Tetragonal TiMoCoAu from first principles

The starting structure is that of TaPd (P4/nmm), with Ta replaced by equal parts of Ti and Mo and Pd replaced by equal parts of Co and Au in one ordered arrangement.

Method
Structure relaxed by PBE in the program VASP. Relaxed separately: the machine-learned potential SevenNet-l3i5.

Computing times, on virtual CPUs of a shared server
Method | k-points | One run
PBE (VASP) | 12×12×6 | 2.4 min on 1 CPU
SevenNet-l3i5 | n/a | under 1 s on 1 CPU
One run is the wall time to compute the 4-atom cell from scratch, at fixed geometry with those k-points, plus any analysis of its bands, orbitals and charges, which differs between methods.

The density of states is a broadened average over interpolated bands, and can be 20% or more from the value at the Fermi level itself. The properties listed below are for a state with no moment on Co. The Fermi velocity is from interpolated bands, which at times puts it 10 to 20% too low.

Structure
data_TiMoCoAu
_symmetry_space_group_name_H-M 'P4mm'
_symmetry_Int_Tables_number 99
_cell_length_a 3.167
_cell_length_b 3.167
_cell_length_c 5.989
_cell_angle_alpha 90
_cell_angle_beta 90
_cell_angle_gamma 90
loop_
_atom_site_label
_atom_site_fract_x
_atom_site_fract_y
_atom_site_fract_z
Ti1 0.5 0.5 0.1174
Co1 0.5 0.5 0.6557
Mo1 0 0 0.8478
Au1 0 0 0.3791

Properties
Formation energy (eV/atom): PBE gives −0.119, SevenNet-l3i5 gives −0.137
Volume per atom (Å³): PBE gives 15.01, SevenNet-l3i5 gives 15.05
Bulk modulus (GPa): SevenNet-l3i5 gives 162
Density of states at E_F (states/eV per atom): PBE gives 1.02
Highest phonon at Γ (cm⁻¹): PBE gives 262, SevenNet-l3i5 gives 265
Mean Fermi velocity (10⁵ m/s): PBE gives 2.6

It has no band gap in PBE, and the states at the Fermi level are mainly Co d, Mo d and Ti d. The force field EAM has no result, as it relaxes the parent to another structure.

Stability
At 0 K, PBE finds no imaginary vibration at the zone centre.